Computed properties of GeWO5 (Pmm2)

This crystal was derived from SnWO5 (Pmm2; itself made from Ta2O5 by substitution) by replacing Sn by Ge.

VASP relaxed the cell in PBEsol, with PBE PAW potentials (O, Ge_d, W_sv), a 520 eV cutoff, Gaussian smearing of 0.1 eV. A copy was also relaxed with the machine-learned potential CHGNet 0.3.0.

Computing times, on virtual CPUs of a shared server
Method | k-points | One run
PBEsol (VASP) | 9×5×5 | 4.7 min on 2 CPUs
CHGNet 0.3.0 | n/a | under 1 s on 1 CPU
One run is the wall time to compute the 14-atom cell from scratch, at fixed geometry with those k-points, plus any analysis of its bands, orbitals and charges, which differs between methods.

A machine-learned potential finds that this structure, once disturbed, distorts and gains at least 52 meV per atom. The relaxed crystal lies within 0.1 Å of the higher symmetry Pmma. In a test of crystals so near a higher symmetry, about one in twenty had stopped over 1 meV per atom short of its minimum. Spin-orbit coupling is left out of the properties listed below, though the crystal holds W.

{"space_group": "Pmm2 (No. 25)", "abc_angstrom": [3.644, 7.406, 6.303], "angles": [90, 90, 90], "sites": [["O", "2h", 0.5, 0.2494, 0.0051], ["O", "1d", 0.5, 0.5, 0.5645], ["O", "1c", 0.5, 0, 0.4475], ["O", "2g", 0, 0.3098, 0.3003], ["O", "1b", 0, 0.5, 0.9322], ["O", "2g", 0, 0.192, 0.7092], ["O", "1a", 0, 0, 0.0767], ["Ge", "1b", 0, 0.5, 0.477], ["Ge", "1a", 0, 0, 0.536], ["W", "2g", 0, 0.2502, 0.0056]]}

Ge has 4 O at 1.79 to 1.91 Å; W has 6 O at 1.82 to 1.92 Å.

Method | Band gap (eV) | Formation energy (eV/atom) | Volume per atom (Å³)
PBEsol | 0.20 | −1.738 | 12.15
CHGNet 0.3.0 | n/a | n/a | 13.18

At 0 K, CHGNet 0.3.0 finds it unstable, with imaginary vibration at the zone centre (down to 154i cm⁻¹).